V2WTa2 (R-3m)

V2WTa2 was derived from V2WMo2 (R-3m) by replacing Mo by Ta.

Method
Structure relaxed by r2SCAN in our DFT code. Relaxed separately: PBEsol (our DFT code).

Computing times, on virtual CPUs of a shared Intel Xeon server
Method | k-points | One run
r2SCAN (our DFT code) | 11×11×11 | 2 min on 1 CPU
PBEsol (our DFT code) | 11×11×11 | 80 s on 1 CPU
OFR2 (VASP) | 11×11×11 | not given
SCAN (VASP) | 11×11×11 | not given
HSE06 (our DFT code) | 9×9×9 | 86 s on 6 CPUs
One run is the wall time to compute the 5-atom cell from scratch, at fixed geometry with those k-points, plus any analysis of its bands, orbitals and charges, which differs between methods.

The plasma energy is the unscreened one, from the bands' slopes on the Fermi surface, which was sampled on a fine grid of its own, and not on the k-mesh. It is not the plasmon's energy, which is shifted by transitions between bands. Among metals that have been measured, Drude fits to optical data mostly come within 10% of such values for simple and noble metals. They are up to about 40% lower for transition metals and their compounds, and lower still for strongly correlated ones. The mean over directions is a root mean square. Spin-orbit coupling can matter with Ta and W: in tests on metals with 5d elements, it lowered the plasma energy by 5% typically and 17% at most. The resistivity is only the part that phonons cause in a perfect, ordered crystal, by the Boltzmann equation with harmonic phonons and no thermal expansion. In tests, half of 74 compounds measured 1.1 to 2 times r2SCAN's value, or 1.2 to 2.1 times PBEsol's, in part from their defects. A quarter measured more, carbides often several times as much, and a few about a third less than was computed. Spin-orbit coupling is left out, and can matter with Ta or W: in tests with Ta, W, Re, Ir and Pt, leaving it out put the resistivity 4 to 36% low. The mean over directions is the inverse of the mean conductivity, and is near a polycrystal's value.

Properties
Method | Formation energy (eV/atom) | Volume per atom (Å³) | Resistivity from phonons at 300 K (mean over directions), in μΩ cm | Drude plasma energy (mean over directions), in eV
r2SCAN | 0.020 | 15.65 | 19.5 | 6.98
PBEsol | 0.016 | 15.34 | 17.0 | 7.12

It has no band gap in r2SCAN, and the states at the Fermi level are mainly V d and Ta d. It has none in HSE06 either.

Stability
At 0 K, r2SCAN finds no imaginary vibration in a supercell of 320 atoms.

Structure
The crystal is trigonal (R-3m). Its primitive cell in extended XYZ format, in Å:
5
Lattice="2.2338 1.2897 4.5274 -2.2338 1.2897 4.5274 0 -2.5794 4.5274" pbc="T T T"
V 0 0 5.435
V 0 0 8.147
Ta 0 0 2.765
Ta 0 0 10.817
W 0 0 0